Relaxed structures: ZrMoTe4

In ZrMoTe4, every Zr atom was replaced by Ti or Sn. Each began in the structure of ZrMoTe4, and the atoms and the lattice relaxed within its symmetry.

ZrMoTe4 (Pmmn), relaxed in SCAN+rVV10 (VASP):
{"group": "Pmmn", "origin": 2, "cell": {"a": 3.688, "b": 13.97, "c": 6.413}, "sites": [["Mo", "2a", 0.25, 0.25, 0.5925], ["Te", "4e", 0.25, 0.1127, 0.9014], ["Te", "4e", 0.25, 0.6257, 0.571], ["Zr", "2b", 0.25, 0.75, 0.9405]]}

ZrMoTe4 (Pmmn), relaxed in LDA (CP2K):
{"group": "Pmmn", "origin": 2, "cell": {"a": 3.657, "b": 13.678, "c": 6.363}, "sites": [["Mo", "2a", 0.25, 0.25, 0.5903], ["Te", "4e", 0.25, 0.1112, 0.9041], ["Te", "4e", 0.25, 0.6225, 0.5736], ["Zr", "2b", 0.25, 0.75, 0.9363]]}

TiMoTe4 (Pmmn), relaxed in rVV10 (our DFT code):
{"group": "Pmmn", "origin": 2, "cell": {"a": 3.668, "b": 13.843, "c": 6.459}, "sites": [["Mo", "2a", 0.25, 0.25, 0.5809], ["Te", "4e", 0.25, 0.1202, 0.9163], ["Te", "4e", 0.25, 0.6201, 0.5787], ["Ti", "2b", 0.25, 0.75, 0.9145]]}

TiMoTe4 (Pmmn), relaxed in SCAN+rVV10 (VASP):
{"group": "Pmmn", "origin": 2, "cell": {"a": 3.583, "b": 13.818, "c": 6.311}, "sites": [["Mo", "2a", 0.25, 0.25, 0.5838], ["Te", "4e", 0.25, 0.1217, 0.9196], ["Te", "4e", 0.25, 0.6215, 0.5728], ["Ti", "2b", 0.25, 0.75, 0.9083]]}

TiMoTe4 (Pmmn), relaxed in LDA (CP2K):
{"group": "Pmmn", "origin": 2, "cell": {"a": 3.567, "b": 13.493, "c": 6.269}, "sites": [["Mo", "2a", 0.25, 0.25, 0.5813], ["Te", "4e", 0.25, 0.119, 0.9171], ["Te", "4e", 0.25, 0.6188, 0.58], ["Ti", "2b", 0.25, 0.75, 0.9143]]}

SnMoTe4 (Pmmn), relaxed in rVV10 (our DFT code):
{"group": "Pmmn", "origin": 2, "cell": {"a": 3.751, "b": 13.213, "c": 7.389}, "sites": [["Mo", "2a", 0.25, 0.25, 0.5962], ["Sn", "2b", 0.25, 0.75, 0.9006], ["Te", "4e", 0.25, 0.1093, 0.8727], ["Te", "4e", 0.25, 0.6176, 0.5505]]}

SnMoTe4 (Pmmn), relaxed in SCAN+rVV10 (VASP):
{"group": "Pmmn", "origin": 2, "cell": {"a": 3.653, "b": 13.073, "c": 7.214}, "sites": [["Mo", "2a", 0.25, 0.25, 0.5939], ["Sn", "2b", 0.25, 0.75, 0.9007], ["Te", "4e", 0.25, 0.1116, 0.8714], ["Te", "4e", 0.25, 0.6183, 0.5519]]}

SnMoTe4 (Pmmn), relaxed in LDA (CP2K):
{"group": "Pmmn", "origin": 2, "cell": {"a": 3.647, "b": 12.86, "c": 7.141}, "sites": [["Mo", "2a", 0.25, 0.25, 0.595], ["Sn", "2b", 0.25, 0.75, 0.8989], ["Te", "4e", 0.25, 0.1093, 0.8767], ["Te", "4e", 0.25, 0.6161, 0.5532]]}

TiMoTe4 (Pmmn), held on the lattice of ZrMoTe4, relaxed in r2SCAN+rVV10 (our DFT code):
{"group": "Pmmn", "origin": 2, "cell": {"a": 3.714, "b": 13.929, "c": 6.466}, "sites": [["Mo", "2a", 0.25, 0.25, 0.5809], ["Te", "4e", 0.25, 0.1246, 0.916], ["Te", "4e", 0.25, 0.6243, 0.5751], ["Ti", "2b", 0.25, 0.75, 0.9143]]}

TiMoTe4 (Pmmn), held on the lattice of ZrMoTe4, relaxed in rVV10 (our DFT code):
{"group": "Pmmn", "origin": 2, "cell": {"a": 3.762, "b": 14.01, "c": 6.543}, "sites": [["Mo", "2a", 0.25, 0.25, 0.5809], ["Te", "4e", 0.25, 0.1231, 0.9165], ["Te", "4e", 0.25, 0.6228, 0.5766], ["Ti", "2b", 0.25, 0.75, 0.9149]]}

TiMoTe4 (Pmmn), held on the lattice of ZrMoTe4, relaxed in SCAN+rVV10 (VASP):
{"group": "Pmmn", "origin": 2, "cell": {"a": 3.687, "b": 13.953, "c": 6.422}, "sites": [["Mo", "2a", 0.25, 0.25, 0.5749], ["Te", "4e", 0.25, 0.1244, 0.9089], ["Te", "4e", 0.25, 0.6248, 0.581], ["Ti", "2b", 0.25, 0.75, 0.9226]]}

TiMoTe4 (Pmmn), held on the lattice of ZrMoTe4, relaxed in LDA (CP2K):
{"group": "Pmmn", "origin": 2, "cell": {"a": 3.658, "b": 13.679, "c": 6.363}, "sites": [["Mo", "2a", 0.25, 0.25, 0.5814], ["Te", "4e", 0.25, 0.1223, 0.9174], ["Te", "4e", 0.25, 0.6219, 0.5777], ["Ti", "2b", 0.25, 0.75, 0.9144]]}
